Relaxed structures: CdZnSeTe

In CdZnSeTe, every Zn atom was replaced by Be, Hg or Pb. Each began in the structure of CdZnSeTe, and the atoms and the lattice relaxed within its symmetry.

CdZnSeTe (P3m1), relaxed in r2SCAN (our DFT code):
{"group": "P3m1", "cell": {"a": 4.312, "c": 14.266}, "sites": [["Cd", "1a", 0, 0, 0.7292], ["Cd", "1c", "2/3", "1/3", 0.0118], ["Se", "1a", 0, 0, 0.4449], ["Se", "1c", "2/3", "1/3", 0.665], ["Te", "1a", 0, 0, 0.9268], ["Te", "1c", "2/3", "1/3", 0.2087], ["Zn", "1a", 0, 0, 0.2724], ["Zn", "1c", "2/3", "1/3", 0.4931]]}

CdZnSeTe (P3m1), relaxed in SCAN+rVV10 (VASP):
{"group": "P3m1", "cell": {"a": 4.277, "c": 14.197}, "sites": [["Cd", "1a", 0, 0, 0.7306], ["Cd", "1c", "2/3", "1/3", 0.0125], ["Se", "1a", 0, 0, 0.4443], ["Se", "1c", "2/3", "1/3", 0.6647], ["Te", "1a", 0, 0, 0.9273], ["Te", "1c", "2/3", "1/3", 0.2085], ["Zn", "1a", 0, 0, 0.2715], ["Zn", "1c", "2/3", "1/3", 0.4925]]}

CdZnSeTe (P3m1), relaxed in LDA (CP2K):
{"group": "P3m1", "cell": {"a": 4.244, "c": 14.059}, "sites": [["Cd", "1a", 0, 0, 0.7295], ["Cd", "1c", "2/3", "1/3", 0.0122], ["Se", "1a", 0, 0, 0.4451], ["Se", "1c", "2/3", "1/3", 0.6649], ["Te", "1a", 0, 0, 0.9268], ["Te", "1c", "2/3", "1/3", 0.2088], ["Zn", "1a", 0, 0, 0.2721], ["Zn", "1c", "2/3", "1/3", 0.4924]]}

CdBeSeTe (P3m1), relaxed in r2SCAN (our DFT code):
{"group": "P3m1", "cell": {"a": 4.127, "c": 13.931}, "sites": [["Be", "1a", 0, 0, 0.2811], ["Be", "1c", "2/3", "1/3", 0.489], ["Cd", "1a", 0, 0, 0.7247], ["Cd", "1c", "2/3", "1/3", 0.0229], ["Se", "1a", 0, 0, 0.4411], ["Se", "1c", "2/3", "1/3", 0.6467], ["Te", "1a", 0, 0, 0.9239], ["Te", "1c", "2/3", "1/3", 0.2222]]}

CdBeSeTe (P3m1), relaxed in PBEsol (VASP):
{"group": "P3m1", "cell": {"a": 4.092, "c": 13.82}, "sites": [["Be", "1a", 0, 0, 0.2805], ["Be", "1c", "2/3", "1/3", 0.4875], ["Cd", "1a", 0, 0, 0.7252], ["Cd", "1c", "2/3", "1/3", 0.0235], ["Se", "1a", 0, 0, 0.4414], ["Se", "1c", "2/3", "1/3", 0.6465], ["Te", "1a", 0, 0, 0.9244], ["Te", "1c", "2/3", "1/3", 0.2228]]}

CdBeSeTe (P3m1), relaxed in SCAN+rVV10 (VASP):
{"group": "P3m1", "cell": {"a": 4.097, "c": 13.878}, "sites": [["Be", "1a", 0, 0, 0.2805], ["Be", "1c", "2/3", "1/3", 0.4888], ["Cd", "1a", 0, 0, 0.7261], ["Cd", "1c", "2/3", "1/3", 0.0231], ["Se", "1a", 0, 0, 0.4408], ["Se", "1c", "2/3", "1/3", 0.6467], ["Te", "1a", 0, 0, 0.9241], ["Te", "1c", "2/3", "1/3", 0.2216]]}

CdHgSeTe (P3m1), relaxed in SCAN+rVV10 (VASP):
{"group": "P3m1", "cell": {"a": 4.458, "c": 14.598}, "sites": [["Cd", "1a", 0, 0, 0.7355], ["Cd", "1c", "2/3", "1/3", 0.0013], ["Hg", "1a", 0, 0, 0.2626], ["Hg", "1c", "2/3", "1/3", 0.4994], ["Se", "1a", 0, 0, 0.4455], ["Se", "1c", "2/3", "1/3", 0.6833], ["Te", "1a", 0, 0, 0.9296], ["Te", "1c", "2/3", "1/3", 0.1945]]}

CdPbSeTe (P3m1), unstable to distortion according to a learned potential, relaxed in r2SCAN (our DFT code):
{"group": "P3m1", "cell": {"a": 4.516, "c": 16.715}, "sites": [["Cd", "1a", 0, 0, 0.7537], ["Cd", "1c", "2/3", "1/3", 0.9854], ["Pb", "1a", 0, 0, 0.2541], ["Pb", "1c", "2/3", "1/3", 0.5211], ["Se", "1a", 0, 0, 0.4424], ["Se", "1c", "2/3", "1/3", 0.7099], ["Te", "1a", 0, 0, 0.927], ["Te", "1c", "2/3", "1/3", 0.1581]]}

CdPbSeTe (P3m1), unstable to distortion according to a learned potential, relaxed in PBEsol (VASP):
{"group": "P3m1", "cell": {"a": 4.482, "c": 16.468}, "sites": [["Cd", "1a", 0, 0, 0.7534], ["Cd", "1c", "2/3", "1/3", 0.9861], ["Pb", "1a", 0, 0, 0.2555], ["Pb", "1c", "2/3", "1/3", 0.5211], ["Se", "1a", 0, 0, 0.4415], ["Se", "1c", "2/3", "1/3", 0.7086], ["Te", "1a", 0, 0, 0.9268], ["Te", "1c", "2/3", "1/3", 0.1587]]}

CdPbSeTe (P3m1), unstable to distortion according to a learned potential, relaxed in SCAN+rVV10 (VASP):
{"group": "P3m1", "cell": {"a": 4.462, "c": 16.666}, "sites": [["Cd", "1a", 0, 0, 0.7545], ["Cd", "1c", "2/3", "1/3", 0.9864], ["Pb", "1a", 0, 0, 0.2545], ["Pb", "1c", "2/3", "1/3", 0.5215], ["Se", "1a", 0, 0, 0.441], ["Se", "1c", "2/3", "1/3", 0.7094], ["Te", "1a", 0, 0, 0.9267], ["Te", "1c", "2/3", "1/3", 0.1578]]}

CdPbSeTe (P3m1), unstable to distortion according to a learned potential, relaxed in LDA (CP2K):
{"group": "P3m1", "cell": {"a": 4.419, "c": 16.344}, "sites": [["Cd", "1a", 0, 0, 0.7525], ["Cd", "1c", "2/3", "1/3", 0.9874], ["Pb", "1a", 0, 0, 0.2565], ["Pb", "1c", "2/3", "1/3", 0.5207], ["Se", "1a", 0, 0, 0.4417], ["Se", "1c", "2/3", "1/3", 0.7066], ["Te", "1a", 0, 0, 0.926], ["Te", "1c", "2/3", "1/3", 0.1603]]}
